Computed properties of ZrTa5Au2 (P-4m2)

This crystal was modelled from Zr3Au (Pm-3n) by replacing 83.3% of the Zr by Ta in an ordered pattern.

VASP relaxed the cell in PBEsol, with PBE PAW potentials (Zr_sv, Ta_pv, Au), a 450 eV cutoff, Gaussian smearing of 0.1 eV. A copy was also relaxed with the machine-learned potential PET-MAD-S 1.6.

Computing times, on virtual CPUs of a shared server
Method | k-points | One run
PBEsol (VASP) | 7×7×7 | 2 min on 1 CPU
PET-MAD-S 1.6 | n/a | under 1 s on 1 CPU
One run is the wall time to compute the 8-atom cell from scratch, at fixed geometry with those k-points, plus any analysis of its bands, orbitals and charges, which differs between methods.

The density of states is a broadened average over interpolated bands, and can be 20% or more from the value at the Fermi level itself. The orbitals' densities at the program's own Fermi level add up to more than the PBEsol density of states. Two such values in three are over 10% too low, and some by half.

Property | Method and value
Formation energy (eV/atom) | PBEsol gives −0.118, PET-MAD-S 1.6 gives −0.077
Volume per atom (Å³) | PBEsol gives 17.77, PET-MAD-S 1.6 gives 18.14
Bulk modulus (GPa) | PET-MAD-S 1.6 gives 156
Density of states within 0.4 eV of E_F (states/eV per atom) | PBEsol gives 0.95

It has no band gap in PBEsol, and the states at the Fermi level are mainly Ta d. The force field EAM disagrees on the volume per atom, giving 19.50 Å³.

At 0 K, PET-MAD-S 1.6 finds no imaginary vibration in a supercell of 64 atoms. Its PBEsol energy of mixing from Zr3Au and Ta3Au in the Pm-3n structure is +7 meV/atom.

The crystal is tetragonal, P-4m2 (No. 115), with a = 5.218 Å, c = 5.223 Å. Its sites are Ta 4j (0.250, 0, 0.237), 1b (1/2, 1/2, 0); Zr 1c (1/2, 1/2, 1/2); Au 2g (0, 1/2, 0.259).